Crystal record: HfNb4N5 (Immm)

This crystal was modelled from ZrNb4N5 (Immm; itself made from NbN by substitution) by replacing Zr by Hf.

Method
VASP relaxed the cell in PBEsol, with PBE PAW potentials (N, Nb_sv, Hf_pv), a 520 eV cutoff, Gaussian smearing of 0.1 eV. A copy was also relaxed with the machine-learned potential PET-MAD-S 1.6.

Computing times, on virtual CPUs of a shared server
Method | k-points | One run
PBEsol (VASP) | 10×10×10 | 3.4 min on 8 CPUs
PET-MAD-S 1.6 | n/a | under 1 s on 1 CPU
One run is the wall time to compute the 10-atom cell from scratch, at fixed geometry with those k-points, plus any analysis of its bands, orbitals and charges, which differs between methods.

A machine-learned potential finds that this structure, once disturbed, distorts and gains at least 21 meV per atom. The density of states is a broadened average over interpolated bands, and can be 20% or more from the value at the Fermi level itself.

Properties
Method | Formation energy (eV/atom) | Volume per atom (Å³) | Density of states at E_F (states/eV per atom)
PBEsol | −1.392 | 10.69 | 0.35
PET-MAD-S 1.6 | −1.321 | 11.00 | n/a

It has no band gap in PBEsol, and the states at the Fermi level are mainly Nb d.

Stability
At 0 K, PET-MAD-S 1.6 finds it unstable, with imaginary vibration at the zone centre (down to 85i cm⁻¹).

Structure
The crystal is orthorhombic (Immm). Its primitive cell in extended XYZ format, in Å:
10
Lattice="-3.0968 0 0 0 4.3606 0 1.5484 -2.1803 -7.9129" pbc="T T T"
N 0 0 -3.277
N 0 0 0
N -1.548 2.18 -4.635
N -1.548 2.18 -1.522
N 0 0 -6.391
Hf 0 2.18 0
Nb -1.548 0 -4.863
Nb -1.548 0 -1.696
Nb 0 2.18 -6.217
Nb 0 2.18 -3.05